Relaxed structures from a DFT study of interstitial As in C (Fd-3m)

They can include metastable forms, forms that only their symmetry keeps from distorting, and reference structures, such as a clean host or a free molecule. Many lattices were held, and may come from another functional.

A supercell with the defect (1 As and 64 C atoms, charge +1, net moment 2 μB), relaxed in r2SCAN:
65
Lattice="0 0 7.1222 0 -7.1222 0 7.1222 0 0" pbc="T T T"
C 2.214 -4.903 0.446
C 0.439 -3.128 0.446
C 0.503 -6.694 0.491
C 3.955 -6.668 0.499
C 5.77 -4.839 0.491
C 3.992 -3.164 0.501
C 5.796 -1.387 0.499
C 2.178 -1.35 0.501
C 6.69 -5.774 1.326
C 1.333 -4.009 1.337
C 4.899 -0.443 1.335
C 3.091 -5.78 1.357
C 4.893 -3.99 1.368
C 6.684 -2.251 1.357
C 3.1 -2.242 1.354
C 1.352 -0.449 1.368
C 2.218 -6.676 2.219
C 5.808 -6.656 2.182
C 0.453 -4.889 2.222
C 4.005 -4.86 2.208
C 2.223 -3.119 2.243
C 5.788 -3.124 2.219
C 0.482 -1.337 2.208
C 3.997 -1.345 2.205
C 4.899 -5.716 3.025
C 6.748 -0.443 3.025
C 1.363 -5.783 3.098
C 3.122 -3.995 3.126
C 6.682 -3.979 3.098
C 1.347 -2.22 3.126
C 4.908 -2.249 3.066
C 3.093 -0.434 3.066
C 3.988 -6.593 3.808
C 5.871 -1.354 3.808
C 0.494 -6.67 3.954
C 2.238 -4.895 4.008
C 5.794 -4.848 3.954
C 0.447 -3.103 4.008
C 4.014 -3.102 4.02
C 2.24 -1.328 4.02
C 4.953 -0.389 4.285
C 6.796 -5.668 4.743
C 3.14 -5.801 4.885
C 1.343 -3.999 4.9
C 4.897 -3.993 4.897
C 3.074 -2.267 4.934
C 6.664 -2.202 4.885
C 1.349 -0.445 4.897
C 4.652 -0.691 5.505
C 2.236 -6.701 5.789
C 0.473 -4.869 5.768
C 3.974 -4.862 5.796
C 2.198 -3.144 5.794
C 5.763 -3.106 5.789
C 0.48 -1.368 5.796
As 5.83 -6.634 5.871
C 3.801 -1.541 6.03
C 1.348 -5.796 6.67
C 3.085 -4.008 6.684
C 6.668 -3.994 6.67
C 1.334 -2.257 6.684
C 4.762 -5.629 6.831
C 4.86 -2.32 6.775
C 6.835 -0.58 6.831
C 3.022 -0.482 6.775

A supercell with the defect (1 As and 216 C atoms, charge +1, net moment 2 μB), relaxed in r2SCAN:
217
Lattice="0 0 10.6834 0 -10.6834 0 10.6834 0 0" pbc="T T T"
C 2.23 -8.457 0.445
C 0.447 -6.674 0.445
C 4 -6.681 0.448
C 2.223 -4.903 0.448
C 0.508 -10.256 0.511
C 4.001 -10.243 0.452
C 7.508 -10.233 0.519
C 5.773 -8.456 0.453
C 9.331 -8.396 0.511
C 7.558 -6.666 0.454
C 5.773 -4.911 0.456
C 9.344 -4.903 0.452
C 7.551 -3.187 0.52
C 0.448 -3.131 0.453
C 3.993 -3.131 0.456
C 5.717 -1.353 0.52
C 9.354 -1.396 0.519
C 2.237 -1.345 0.454
C 3.118 -9.348 1.338
C 1.336 -7.567 1.333
C 4.888 -7.567 1.34
C 3.112 -5.791 1.338
C 6.667 -5.791 1.346
C 10.238 -5.785 1.338
C 1.336 -4.016 1.34
C 4.887 -4.016 1.345
C 3.113 -2.236 1.346
C 6.641 -9.344 1.379
C 10.242 -9.345 1.359
C 8.453 -7.527 1.377
C 8.45 -4.045 1.375
C 10.243 -2.263 1.379
C 6.654 -2.249 1.376
C 1.376 -0.45 1.377
C 4.859 -0.454 1.375
C 8.453 -0.451 1.365
C 2.247 -10.241 2.243
C 9.349 -10.238 2.238
C 0.452 -8.452 2.229
C 4.002 -8.457 2.227
C 7.557 -8.446 2.244
C 2.226 -6.678 2.226
C 5.78 -6.679 2.23
C 9.346 -6.657 2.243
C 0.447 -4.901 2.227
C 4.001 -4.903 2.232
C 7.562 -4.914 2.247
C 2.225 -3.124 2.23
C 5.773 -3.131 2.248
C 0.458 -1.347 2.244
C 3.989 -1.342 2.247
C 7.557 -1.347 2.243
C 5.761 -10.238 2.251
C 9.349 -3.143 2.251
C 1.348 -9.344 3.113
C 4.884 -9.345 3.124
C 8.456 -9.34 3.116
C 3.116 -7.566 3.115
C 6.669 -7.559 3.122
C 10.243 -7.556 3.113
C 1.338 -5.787 3.115
C 4.893 -5.789 3.121
C 8.455 -5.782 3.127
C 3.115 -4.011 3.121
C 6.67 -4.018 3.127
C 10.242 -4.019 3.124
C 1.345 -2.234 3.122
C 4.886 -2.234 3.127
C 8.456 -2.237 3.122
C 3.121 -0.448 3.127
C 6.667 -0.447 3.122
C 10.247 -0.448 3.116
C 0.462 -10.234 3.989
C 4.003 -10.238 4.005
C 7.563 -10.234 3.995
C 2.233 -8.454 4.003
C 5.778 -8.451 4.002
C 9.353 -8.442 3.989
C 0.45 -6.671 4.003
C 4.005 -6.676 4.008
C 7.566 -6.663 4.001
C 2.228 -4.899 4.008
C 5.783 -4.9 4.015
C 9.349 -4.901 4.005
C 0.453 -3.125 4.002
C 4.004 -3.121 4.015
C 7.563 -3.127 4.004
C 2.241 -1.338 4.001
C 5.777 -1.341 4.004
C 9.354 -1.341 3.995
C 3.127 -9.345 4.89
C 6.67 -9.336 4.874
C 10.255 -9.332 4.86
C 1.345 -7.559 4.888
C 4.896 -7.563 4.898
C 8.458 -7.537 4.867
C 3.118 -5.785 4.897
C 6.674 -5.783 4.901
C 10.242 -5.777 4.89
C 1.34 -4.007 4.897
C 4.895 -4.008 4.903
C 8.459 -4.02 4.884
C 3.121 -2.229 4.901
C 6.67 -2.233 4.882
C 10.251 -2.234 4.874
C 1.367 -0.446 4.866
C 4.884 -0.445 4.883
C 8.461 -0.442 4.867
C 9.373 -10.215 5.718
C 7.569 -8.41 5.728
C 0.494 -1.335 5.728
C 7.559 -1.345 5.742
C 2.25 -10.236 5.766
C 5.761 -10.236 5.751
C 4.011 -8.453 5.784
C 0.458 -8.446 5.764
C 2.231 -6.673 5.784
C 5.785 -6.672 5.787
C 9.352 -6.654 5.767
C 0.451 -4.893 5.784
C 4.007 -4.897 5.79
C 7.567 -4.894 5.788
C 2.232 -3.119 5.787
C 5.788 -3.116 5.79
C 9.351 -3.143 5.751
C 4.01 -1.337 5.788
C 1.373 -9.34 6.64
C 8.462 -9.271 6.561
C 10.247 -7.53 6.64
C 8.467 -2.261 6.604
C 6.642 -0.437 6.604
C 10.316 -0.442 6.561
C 4.896 -9.348 6.671
C 3.125 -7.562 6.673
C 6.68 -7.558 6.667
C 1.342 -5.779 6.673
C 4.897 -5.785 6.678
C 8.458 -5.778 6.674
C 3.119 -4.006 6.678
C 6.677 -4.002 6.682
C 10.238 -4.007 6.67
C 1.345 -2.224 6.667
C 4.902 -2.226 6.682
C 3.125 -0.445 6.674
C 7.545 -10.152 7.349
C 9.435 -1.36 7.35
C 0.499 -10.232 7.5
C 9.356 -8.405 7.5
C 4.012 -10.24 7.566
C 2.243 -8.451 7.558
C 5.792 -8.46 7.562
C 0.453 -6.661 7.558
C 4.01 -6.676 7.566
C 7.565 -6.669 7.562
C 2.228 -4.894 7.566
C 5.784 -4.897 7.571
C 9.348 -4.892 7.566
C 0.444 -3.112 7.562
C 4.007 -3.12 7.571
C 7.573 -3.112 7.577
C 2.235 -1.339 7.562
C 5.792 -1.331 7.577
C 8.505 -0.398 7.829
C 10.36 -9.228 8.297
C 6.696 -9.363 8.444
C 10.224 -2.207 8.443
C 3.124 -9.347 8.454
C 4.898 -7.568 8.456
C 8.46 -7.552 8.451
C 1.362 -7.541 8.451
C 3.117 -5.786 8.458
C 6.672 -5.785 8.459
C 10.24 -5.779 8.454
C 1.335 -4.006 8.456
C 4.878 -4.026 8.466
C 8.452 -4.007 8.462
C 6.627 -2.276 8.496
C 3.119 -2.232 8.459
C 4.897 -0.451 8.462
C 1.352 -0.444 8.451
C 8.211 -0.692 9.059
C 2.236 -10.24 9.345
C 4.01 -8.46 9.347
C 0.484 -8.42 9.329
C 2.236 -6.668 9.345
C 9.347 -6.668 9.345
C 0.444 -4.894 9.347
C 5.787 -10.265 9.357
As 9.39 -10.196 9.441
C 7.534 -8.418 9.357
C 5.772 -6.668 9.35
C 3.996 -4.908 9.351
C 7.56 -4.901 9.354
C 5.746 -3.158 9.361
C 2.236 -3.132 9.35
C 9.323 -3.117 9.357
C 0.486 -1.37 9.357
C 4.003 -1.344 9.354
C 7.36 -1.544 9.6
C 1.351 -9.353 10.238
C 4.896 -9.352 10.241
C 3.118 -7.568 10.238
C 10.234 -7.552 10.238
C 6.647 -7.543 10.24
C 1.335 -5.785 10.238
C 4.883 -5.791 10.242
C 8.453 -5.785 10.242
C 3.113 -4.02 10.242
C 10.235 -4.007 10.24
C 1.36 -2.256 10.24
C 3.118 -0.451 10.242
C 6.66 -4.034 10.259
C 4.869 -2.243 10.26
C 8.318 -9.187 10.406
C 8.419 -2.331 10.352
C 10.4 -0.585 10.406
C 6.572 -0.484 10.352

A supercell with the defect (1 As and 64 C atoms, charge +1, net moment 2 μB), relaxed in HSE06 with r2SCAN's correction to the forces for the k-mesh:
65
Lattice="0 0 7.0868 0 -7.0868 0 7.0868 0 0" pbc="T T T"
C 2.203 -4.883 0.444
C 0.436 -3.117 0.444
C 0.498 -6.664 0.487
C 3.935 -6.642 0.494
C 5.743 -4.822 0.487
C 3.971 -3.155 0.499
C 5.765 -1.385 0.494
C 2.165 -1.349 0.499
C 6.655 -5.749 1.32
C 1.325 -3.992 1.331
C 3.083 -2.234 1.35
C 4.872 -0.444 1.33
C 3.074 -5.754 1.351
C 4.867 -3.974 1.363
C 6.649 -2.242 1.351
C 1.343 -0.45 1.363
C 2.207 -6.647 2.208
C 5.778 -6.629 2.172
C 0.451 -4.869 2.21
C 3.984 -4.841 2.196
C 2.211 -3.108 2.232
C 5.759 -3.112 2.208
C 0.479 -1.335 2.196
C 3.978 -1.342 2.196
C 4.875 -5.691 3.013
C 6.713 -0.442 3.013
C 1.356 -5.756 3.082
C 3.105 -3.978 3.112
C 6.647 -3.961 3.082
C 1.338 -2.212 3.112
C 4.88 -2.239 3.054
C 3.078 -0.436 3.054
C 3.966 -6.561 3.793
C 5.845 -1.354 3.793
C 0.493 -6.641 3.934
C 5.765 -4.827 3.934
C 2.227 -4.875 3.988
C 0.445 -3.093 3.988
C 3.993 -3.091 4
C 2.229 -1.327 4
C 4.937 -0.38 4.275
C 6.768 -5.634 4.718
C 3.122 -5.775 4.862
C 1.336 -3.981 4.876
C 4.871 -3.976 4.873
C 3.055 -2.262 4.909
C 6.629 -2.194 4.862
C 1.34 -0.446 4.873
C 4.619 -0.7 5.482
C 0.473 -4.847 5.739
C 2.225 -6.672 5.76
As 5.802 -6.603 5.831
C 3.953 -4.843 5.766
C 2.186 -3.134 5.765
C 5.735 -3.095 5.76
C 0.477 -1.367 5.766
C 3.773 -1.547 6.004
C 1.338 -5.77 6.637
C 6.633 -3.978 6.637
C 3.068 -3.991 6.652
C 4.835 -2.312 6.744
C 1.325 -2.249 6.652
C 3.004 -0.482 6.744
C 4.734 -5.606 6.796
C 6.797 -0.582 6.796

A supercell with the defect (1 As and 64 C atoms, charge +1, net moment 2 μB), relaxed in PBEsol with r2SCAN's correction to the forces for the k-mesh:
65
Lattice="0 0 7.1099 0 -7.1099 0 7.1099 0 0" pbc="T T T"
C 2.209 -4.899 0.446
C 0.438 -3.128 0.446
C 0.499 -6.686 0.487
C 3.948 -6.664 0.495
C 5.762 -4.838 0.488
C 3.983 -3.166 0.502
C 2.172 -1.355 0.502
C 5.784 -1.389 0.495
C 6.676 -5.768 1.324
C 1.329 -4.005 1.336
C 4.888 -0.446 1.334
C 3.084 -5.773 1.356
C 4.883 -3.987 1.368
C 3.093 -2.241 1.355
C 6.671 -2.249 1.356
C 1.347 -0.451 1.367
C 2.215 -6.669 2.216
C 5.797 -6.65 2.179
C 0.452 -4.885 2.217
C 3.997 -4.856 2.204
C 2.219 -3.119 2.239
C 5.779 -3.122 2.215
C 0.481 -1.34 2.204
C 3.991 -1.346 2.203
C 4.892 -5.709 3.023
C 6.735 -0.442 3.023
C 1.361 -5.774 3.092
C 3.115 -3.991 3.122
C 6.67 -3.972 3.091
C 1.343 -2.218 3.122
C 4.895 -2.246 3.065
C 3.088 -0.438 3.065
C 3.979 -6.582 3.806
C 5.865 -1.359 3.806
C 0.496 -6.662 3.946
C 5.785 -4.841 3.946
C 2.235 -4.89 4.001
C 0.448 -3.102 4.001
C 4.006 -3.101 4.013
C 2.237 -1.331 4.013
C 4.955 -0.38 4.292
C 6.797 -5.646 4.728
C 3.132 -5.794 4.879
C 1.341 -3.993 4.891
C 4.887 -3.989 4.889
C 3.063 -2.271 4.924
C 6.651 -2.202 4.879
C 1.345 -0.447 4.889
C 4.629 -0.707 5.502
C 2.232 -6.693 5.778
As 5.821 -6.623 5.844
C 0.475 -4.862 5.758
C 3.965 -4.858 5.784
C 2.193 -3.144 5.784
C 5.754 -3.105 5.778
C 0.479 -1.372 5.784
C 3.779 -1.558 6.025
C 1.342 -5.789 6.659
C 3.077 -4.004 6.675
C 6.655 -3.992 6.659
C 1.329 -2.257 6.674
C 4.745 -5.622 6.821
C 4.851 -2.321 6.766
C 6.821 -0.588 6.819
C 3.013 -0.482 6.766
